Hexagonal SrZn2Ag3 from first principles

SrZn2Ag3 was modelled from SrMg2Ag3 (P6/mmm) by replacing Mg by Zn.

How was it computed?
The geometry is from r2SCAN (our DFT code, 500 eV cutoff) under symmetry constraints. Values from PBEsol (our DFT code) follow a separate relaxation.

Computing times, on virtual CPUs of a shared AMD EPYC server
Method | k-points | One run
r2SCAN (our DFT code) | 7×7×8 | 41 s on 1 CPU
PBEsol (our DFT code) | 7×7×8 | 30 s on 1 CPU
TM (VASP) | 7×7×8 | not given
SCAN (GPAW) | 7×7×8 | not given
HSE06 (our DFT code) | 6×6×7 | 45 s on 4 CPUs
HSEsol (our DFT code) | 6×6×7 | 38 s on 4 CPUs
One run is the wall time to compute the 6-atom cell from scratch, at fixed geometry with those k-points, plus any analysis of its bands, orbitals and charges, which differs between methods.

The plasma energy is the unscreened one, from the bands' slopes on the Fermi surface, which was sampled on a fine grid of its own, and not on the k-mesh. It is not the plasmon's energy, which is shifted by transitions between bands. Among metals that have been measured, Drude fits to optical data mostly come within 10% of such values for simple and noble metals. They are up to about 40% lower for transition metals and their compounds, and lower still for strongly correlated ones. The mean over directions is a root mean square. The resistivity is only the part that phonons cause in a perfect, ordered crystal, by the Boltzmann equation with harmonic phonons and no thermal expansion. In tests, half of 74 compounds measured 1.1 to 2 times r2SCAN's value, or 1.2 to 2.1 times PBEsol's, in part from their defects. A quarter measured more, carbides often several times as much, and a few about a third less than was computed. The mean over directions is the inverse of the mean conductivity, and is near a polycrystal's value.

Where are the atoms?
The crystal is hexagonal (P6/mmm). Its primitive cell in POSCAR format:
SrZn2Ag3
1.0
5.7421 0 0
-2.8711 4.9728 0
0 0 4.2621
Zn Sr Ag
2 1 3
Direct
0.3333 0.6667 0
0.6667 0.3333 0
0 0 0
0.5 0 0.5
0.5 0.5 0.5
0 0.5 0.5

What is known of its stability?
At 0 K, r2SCAN finds no imaginary vibration in a supercell of 72 atoms.

What does the calculation predict?
Method | Formation energy (eV/atom) | Volume per atom (Å³) | Resistivity from phonons at 300 K (mean over directions), in μΩ cm | Drude plasma energy (mean over directions), in eV
r2SCAN | −0.217 | 20.28 | 9.6 | 6.30
PBEsol | −0.223 | 19.70 | 9.0 | 6.32

It has no band gap in r2SCAN. It has none in HSE06 or HSEsol either.